Relaxed structures: TiS

In TiS, one Ti atom in 18 was replaced by Hf or Pb. All runs used one cell of 36 atoms, in which the atoms and the lattice relaxed.

Hf substituting for Ti in TiS (P-6m2), 1 in 18, relaxed in PBE (VASP):
{"group": "R3m", "cell": {"a": 9.829, "c": 19.4}, "sites": [["Hf", "3a", 0, 0, 0.8889], ["S", "9b", 0.1072, 0.5536, 0.6403], ["S", "9b", 0.1073, 0.5536, 0.4708], ["S", "9b", 0.1109, 0.5554, 0.8055], ["S", "9b", 0.1109, 0.2218, 0.3055], ["S", "9b", 0.1109, 0.2218, 0.4723], ["S", "9b", 0.1109, 0.5555, 0.3056], ["Ti", "3a", 0, 0, 0.056], ["Ti", "3a", 0, 0, 0.222], ["Ti", "3a", 0, 0, 0.389], ["Ti", "3a", 0, 0, 0.5557], ["Ti", "3a", 0, 0, 0.7217], ["Ti", "18c", 0.0003, 0.3324, 0.3889], ["Ti", "18c", 0.0013, 0.3337, 0.2222]]}

Pb substituting for Ti in TiS (P-6m2), 1 in 18, relaxed in PBE (VASP):
{"group": "R3m", "cell": {"a": 9.909, "c": 19.641}, "sites": [["Pb", "3a", 0, 0, 0.8881], ["S", "9b", 0.0962, 0.5481, 0.4636], ["S", "9b", 0.0974, 0.5487, 0.6469], ["S", "9b", 0.1101, 0.5551, 0.8063], ["S", "9b", 0.1104, 0.2208, 0.3051], ["S", "9b", 0.1105, 0.2209, 0.4732], ["S", "9b", 0.1106, 0.5553, 0.3043], ["Ti", "3a", 0, 0, 0.0575], ["Ti", "3a", 0, 0, 0.2217], ["Ti", "3a", 0, 0, 0.3897], ["Ti", "3a", 0, 0, 0.556], ["Ti", "3a", 0, 0, 0.7199], ["Ti", "18c", 0.0004, 0.3288, 0.3891], ["Ti", "18c", 0.0016, 0.3368, 0.889]]}
